Computed properties of PbCd6S3Se4 (R3m)

The starting structure is that of CdSe (Fm-3m), with 1/7 of the Cd replaced by Pb and 3/7 of the Se replaced by S in one ordered arrangement.

Structure relaxed by r2SCAN in the program VASP. Also run on that structure: the hybrid HSE06 (VASP). Relaxed separately: PBEsol (VASP).

Computing times, on virtual CPUs of a shared Intel Xeon server
Method | k-points | One run
r2SCAN (VASP) | 10×10×10 | 5.8 min on 16 CPUs
PBEsol (VASP) | 10×10×10 | 3.4 min on 12 CPUs
HSE06 (VASP) | 5×5×5 | 2.4 h on 16 CPUs
One run is the wall time to compute the 14-atom cell from scratch, at fixed geometry with those k-points, plus any analysis of its bands, orbitals and charges, which differs between methods.

A machine-learned potential finds that this structure, once disturbed, distorts and gains at least 26 meV per atom. Spin-orbit coupling is left out of the properties listed below, though the crystal holds Pb. The formation energy's elemental references include the S8 molecule. The density of states is a broadened average over interpolated bands, and can be 20% or more from the value at the Fermi level itself.

The crystal is trigonal (R3m). Its primitive cell in POSCAR format:
PbCd6S3Se4
1.0
-3.9995 0 0
1.9998 -3.4637 0
1.9998 1.1546 22.9231
S Se Cd Pb
3 4 6 1
Direct
0.8606 0.9303 0.791
0.4396 0.2198 0.6594
0.7124 0.3562 0.0686
0.2865 0.6433 0.9298
0.9959 0.4979 0.4938
0.5677 0.7839 0.3516
0.1382 0.0691 0.2073
0.0008 0.0004 0.0012
0.5717 0.2859 0.8576
0.1494 0.5747 0.7241
0.2819 0.1409 0.4228
0.8525 0.4263 0.2788
0.4233 0.7116 0.1349
0.7194 0.8597 0.5791

At 0 K, the machine-learned potential PET-OMAD-S finds no imaginary vibration in a supercell of 56 atoms.

Property | Method and value
Band gap (eV) | r2SCAN gives 0.23, HSE06 gives 0.55, PBEsol gives 0.00
Formation energy (eV/atom) | r2SCAN gives −0.665, PBEsol gives −0.497
Volume per atom (Å³) | r2SCAN gives 22.68, PBEsol gives 21.98
Density of states within 0.4 eV of E_F (states/eV per atom) | PBEsol gives 0.18